Relaxed structures: Ga2AsCl

Shear strain was applied to Ga2AsCl between [001] and [010]. The strain is the decrease of the right angle between them, in hundredths of a radian. Indices refer to the conventional cell of the ordered crystal (Pmn21). Only the atoms relaxed in the strained cells.

Ga2AsCl (Pmn21), +1.12% shear strain between [001] and [010], relaxed in PBEsol (GPAW):
{"group": "Pm", "cell": {"a": 5.019, "b": 3.964, "c": 8.435, "beta": 90.64}, "sites": [["As", "1a", 0.1326, 0, 0.8402], ["As", "1b", 0.6349, 0.5, 0.16], ["Cl", "1a", 0.6226, 0, 0.5179], ["Cl", "1b", 0.1213, 0.5, 0.4828], ["Ga", "1a", 0.3141, 0, 0.3033], ["Ga", "1a", 0.9271, 0, 0.1044], ["Ga", "1b", 0.4304, 0.5, 0.8932], ["Ga", "1b", 0.817, 0.5, 0.6982]]}

Ga2AsCl (Pmn21), +2.25% shear strain between [001] and [010], relaxed in PBEsol (GPAW):
{"group": "Pm", "cell": {"a": 5.02, "b": 3.964, "c": 8.436, "beta": 91.29}, "sites": [["As", "1a", 0.1313, 0, 0.8404], ["As", "1b", 0.6359, 0.5, 0.16], ["Cl", "1a", 0.6243, 0, 0.5179], ["Cl", "1b", 0.1216, 0.5, 0.4835], ["Ga", "1a", 0.3119, 0, 0.3042], ["Ga", "1a", 0.9251, 0, 0.1031], ["Ga", "1b", 0.4318, 0.5, 0.892], ["Ga", "1b", 0.818, 0.5, 0.6989]]}

Ga2AsCl (Pmn21), +3.38% shear strain between [001] and [010], relaxed in PBEsol (GPAW):
{"group": "Pm", "cell": {"a": 5.02, "b": 3.964, "c": 8.437, "beta": 91.94}, "sites": [["As", "1a", 0.1295, 0, 0.8406], ["As", "1b", 0.6363, 0.5, 0.1599], ["Cl", "1a", 0.6288, 0, 0.5165], ["Cl", "1b", 0.1246, 0.5, 0.4853], ["Ga", "1a", 0.3083, 0, 0.3057], ["Ga", "1a", 0.9223, 0, 0.1019], ["Ga", "1b", 0.4322, 0.5, 0.8908], ["Ga", "1b", 0.8179, 0.5, 0.6994]]}
